Computed properties of SnGeSb2S5 (Cm)

SnGeSb2S5 was modelled from Ge2Bi2Te5 (Cm; itself made from Ge2Sb2Te5 by substitution) by replacing Te by S, then replacing Bi by Sb, then replacing 50% of the Ge by Sn in an ordered pattern.

How was it computed?
r2SCAN: meta-GGA DFT (VASP), gave the structure
HSE06: hybrid DFT (VASP), at the r2SCAN geometry
PBEsol: plane-wave DFT (VASP), relaxed for itself
PET-MAD-S 1.6: machine-learned potential, relaxed for itself

Computing times, on virtual CPUs of a shared Intel Xeon server
Method | k-points | One run
r2SCAN (VASP) | 6×6×5 | not given
r2SCAN (GPAW) | 6×6×5 | 13 min on 8 CPUs
PBEsol (VASP) | 6×6×5 | not given
rSCAN (VASP) | 6×6×5 | not given
HSE06 (VASP) | 3×3×3 | not given
PET-MAD-S 1.6 | n/a | under 1 s on 1 CPU
One run is the wall time to compute the 9-atom cell from scratch, at fixed geometry with those k-points, plus any analysis of its bands, orbitals and charges, which differs between methods.

A machine-learned potential finds that this structure, once disturbed, distorts and gains at least 8 meV per atom. The formation energy's elemental references include the S8 molecule.

What does the calculation predict?
Property | r2SCAN | HSE06 | PBEsol | PET-MAD-S 1.6
Band gap (eV) | 0.26 | 0.43 | 0.00 | n/a
Formation energy (eV/atom) | −0.254 | n/a | −0.287 | −0.270
Volume per atom (Å³) | 25.80 | n/a | 23.73 | 26.11

What is known of its stability?
At 0 K, PET-MAD-S 1.6 finds it unstable, with imaginary vibration at the zone centre (down to 152i cm⁻¹).

Where are the atoms?
The crystal is monoclinic (Cm). Its primitive cell in POSCAR format:
SnGeSb2S5
1.0
4.5475 -2.7747 -4.5087
4.5475 2.7747 -4.5087
0.0293 0 9.1708
Sn Ge S Sb
1 1 5 2
Direct
0.504 0.504 0.0236
0.2818 0.2818 0.2096
0.3743 0.3743 0.5614
0.18 0.18 0.7542
0.0303 0.0303 0.0148
0.8043 0.8043 0.2289
0.6088 0.6088 0.3931
0.1077 0.1077 0.425
0.9088 0.9088 0.5892

Sn has 6 S at 2.63 to 3.29 Å; Ge has 4 S at 2.34 to 2.78 Å; Sb has 6 S at 2.46 to 3.15 Å.